Relaxed structures: MnFeCoNi

Biaxial strain was applied to MnFeCoNi in the (001) plane. Positive strain is tensile. Indices refer to the conventional cell of the ordered crystal (Pmm2). The atoms and the rest of the lattice relaxed, so that the only stress is the imposed one.

MnFeCoNi (Pmm2), -1.6% biaxial strain in the (001) plane, spin-polarized, relaxed in PBEsol (VASP):
{"group": "Pmm2", "cell": {"a": 2.398, "b": 3.419, "c": 4.936}, "sites": [["Co", "1d", 0.5, 0.5, 0.2434], ["Fe", "1a", 0, 0, 0.4966], ["Mn", "1a", 0, 0, 0.0096], ["Ni", "1d", 0.5, 0.5, 0.7504]]}

MnFeCoNi (Pmm2), -0.8% biaxial strain in the (001) plane, spin-polarized, relaxed in PBEsol (VASP):
{"group": "Pmm2", "cell": {"a": 2.417, "b": 3.447, "c": 4.91}, "sites": [["Co", "1d", 0.5, 0.5, 0.2432], ["Fe", "1a", 0, 0, 0.4969], ["Mn", "1a", 0, 0, 0.0096], ["Ni", "1d", 0.5, 0.5, 0.7503]]}

MnFeCoNi (Pmm2), +0.8% biaxial strain in the (001) plane, spin-polarized, relaxed in PBEsol (VASP):
{"group": "Pmm2", "cell": {"a": 2.456, "b": 3.502, "c": 4.866}, "sites": [["Co", "1d", 0.5, 0.5, 0.2431], ["Fe", "1a", 0, 0, 0.4974], ["Mn", "1a", 0, 0, 0.0094], ["Ni", "1d", 0.5, 0.5, 0.7501]]}

MnFeCoNi (Pmm2), +1.6% biaxial strain in the (001) plane, spin-polarized, relaxed in PBEsol (VASP):
{"group": "Pmm2", "cell": {"a": 2.476, "b": 3.53, "c": 4.846}, "sites": [["Co", "1d", 0.5, 0.5, 0.2432], ["Fe", "1a", 0, 0, 0.4977], ["Mn", "1a", 0, 0, 0.0092], ["Ni", "1d", 0.5, 0.5, 0.7498]]}

MnFeCoNi (Pmm2), +1.6% biaxial strain in the (001) plane, other dimensions held, spin-polarized, relaxed in PBEsol (VASP):
{"group": "Pmm2", "cell": {"a": 2.476, "b": 3.53, "c": 4.886}, "sites": [["Co", "1d", 0.5, 0.5, 0.2427], ["Fe", "1a", 0, 0, 0.4976], ["Mn", "1a", 0, 0, 0.0096], ["Ni", "1d", 0.5, 0.5, 0.7501]]}
